Relaxed structures: VCoSi

Biaxial strain was applied to VCoSi in the (001) plane. Positive strain is tensile. Indices refer to the conventional cell of the ordered crystal (F-43m). The atoms and the rest of the lattice relaxed, so that the only stress is the imposed one.

VCoSi (F-43m), -1% biaxial strain in the (001) plane, relaxed in PBEsol (VASP):
{"group": "I-4m2", "cell": {"a": 3.753, "c": 5.407}, "sites": [["Co", "2a", 0, 0, 0], ["Si", "2c", 0, 0.5, 0.25], ["V", "2d", 0, 0.5, 0.75]]}

VCoSi (F-43m), -1% biaxial strain in the (001) plane, relaxed in PBE (Quantum ESPRESSO):
{"group": "I-4m2", "cell": {"a": 3.793, "c": 5.463}, "sites": [["Co", "2a", 0, 0, 0], ["Si", "2c", 0, 0.5, 0.25], ["V", "2d", 0, 0.5, 0.75]]}

VCoSi (F-43m), -2% biaxial strain in the (001) plane, relaxed in PBEsol (VASP):
{"group": "I-4m2", "cell": {"a": 3.715, "c": 5.454}, "sites": [["Co", "2a", 0, 0, 0], ["Si", "2c", 0, 0.5, 0.25], ["V", "2d", 0, 0.5, 0.75]]}

VCoSi (F-43m), -2% biaxial strain in the (001) plane, relaxed in PBE (Quantum ESPRESSO):
{"group": "I-4m2", "cell": {"a": 3.755, "c": 5.511}, "sites": [["Co", "2a", 0, 0, 0], ["Si", "2c", 0, 0.5, 0.25], ["V", "2d", 0, 0.5, 0.75]]}

VCoSi (F-43m), -3% biaxial strain in the (001) plane, relaxed in PBEsol (VASP):
{"group": "I-4m2", "cell": {"a": 3.678, "c": 5.504}, "sites": [["Co", "2a", 0, 0, 0], ["Si", "2c", 0, 0.5, 0.25], ["V", "2d", 0, 0.5, 0.75]]}

VCoSi (F-43m), -3% biaxial strain in the (001) plane, relaxed in PBE (Quantum ESPRESSO):
{"group": "I-4m2", "cell": {"a": 3.717, "c": 5.562}, "sites": [["Co", "2a", 0, 0, 0], ["Si", "2c", 0, 0.5, 0.25], ["V", "2d", 0, 0.5, 0.75]]}

VCoSi (F-43m), -3% biaxial strain in the (001) plane, other dimensions held, relaxed in PBEsol (VASP):
{"group": "I-4m2", "cell": {"a": 3.678, "c": 5.362}, "sites": [["Co", "2a", 0, 0, 0], ["Si", "2c", 0, 0.5, 0.25], ["V", "2d", 0, 0.5, 0.75]]}

VCoSi (F-43m), -3% biaxial strain in the (001) plane, other dimensions held, relaxed in PBE (Quantum ESPRESSO):
{"group": "I-4m2", "cell": {"a": 3.717, "c": 5.419}, "sites": [["Co", "2a", 0, 0, 0], ["Si", "2c", 0, 0.5, 0.25], ["V", "2d", 0, 0.5, 0.75]]}
